Relaxed structures: CoSi

Biaxial strain was applied to CoSi in the (001) plane. Positive strain is tensile. The atoms and the rest of the lattice relaxed, so that the only stress is the imposed one.

CoSi (P213), -1% biaxial strain in the (001) plane, relaxed in PBE (VASP):
{"group": "P2_12_12_1", "cell": {"a": 4.385, "b": 4.385, "c": 4.466}, "sites": [["Co", "4a", 0.1045, 0.6043, 0.1047], ["Si", "4a", 0.0936, 0.0939, 0.9072]]}

CoSi (P213), -0.5% biaxial strain in the (001) plane, relaxed in PBE (VASP):
{"group": "P2_12_12_1", "cell": {"a": 4.407, "b": 4.407, "c": 4.447}, "sites": [["Co", "4a", 0.1047, 0.6046, 0.1048], ["Si", "4a", 0.0934, 0.0935, 0.907]]}

CoSi (P213), +0.5% biaxial strain in the (001) plane, relaxed in PBE (VASP):
{"group": "P2_12_12_1", "cell": {"a": 4.412, "b": 4.451, "c": 4.451}, "sites": [["Co", "4a", 0.105, 0.1051, 0.6053], ["Si", "4a", 0.0935, 0.5931, 0.4071]]}

CoSi (P213), +1% biaxial strain in the (001) plane, relaxed in PBE (VASP):
{"group": "P2_12_12_1", "cell": {"a": 4.396, "b": 4.473, "c": 4.473}, "sites": [["Co", "4a", 0.1052, 0.1054, 0.6057], ["Si", "4a", 0.0937, 0.5929, 0.4073]]}

CoSi (P213), +1% biaxial strain in the (001) plane, other dimensions held, relaxed in PBE (VASP):
{"group": "P2_12_12_1", "cell": {"a": 4.429, "b": 4.473, "c": 4.473}, "sites": [["Co", "4a", 0.1056, 0.1057, 0.6059], ["Si", "4a", 0.0933, 0.5928, 0.4073]]}
